Relaxed structures: HgMgSeTe

The amount of In in HgMgSeTe was varied, by putting it in place of one Hg atom in cells of 28 and 16 atoms. In each cell the atoms and the lattice relaxed.

In substituting for Hg in HgMgSeTe (R3m), 14.3% In, relaxed in PBEsol (VASP):
{"group": "R3", "cell": {"a": 11.697, "c": 21.728}, "sites": [["Hg", "9b", 0.0515, 0.8155, 0.0871], ["Hg", "9b", 0.1404, 0.4311, 0.4213], ["In", "3a", 0, 0, 0.4269], ["Mg", "3a", 0, 0, 0.9356], ["Mg", "9b", 0.0476, 0.8106, 0.6038], ["Mg", "9b", 0.1422, 0.4272, 0.9364], ["Se", "3a", 0, 0, 0.3034], ["Se", "9b", 0.0468, 0.8088, 0.9642], ["Se", "9b", 0.1426, 0.428, 0.298], ["Te", "3a", 0, 0, 0.8067], ["Te", "9b", 0.0484, 0.8067, 0.4739], ["Te", "9b", 0.1462, 0.4287, 0.8077]]}

In substituting for Hg in HgMgSeTe (R3m), 25% In, relaxed in PBEsol (VASP):
{"group": "R3m", "cell": {"a": 8.874, "c": 21.806}, "sites": [["Hg", "9b", 0.0062, 0.5031, 0.9921], ["In", "3a", 0, 0, 0.9963], ["Mg", "3a", 0, 0, 0.5085], ["Mg", "9b", 0.1673, 0.3346, 0.8413], ["Se", "3a", 0, 0, 0.8714], ["Se", "9b", 0.0001, 0.5001, 0.8693], ["Te", "3a", 0, 0, 0.3794], ["Te", "9b", 0.0065, 0.5032, 0.3788]]}
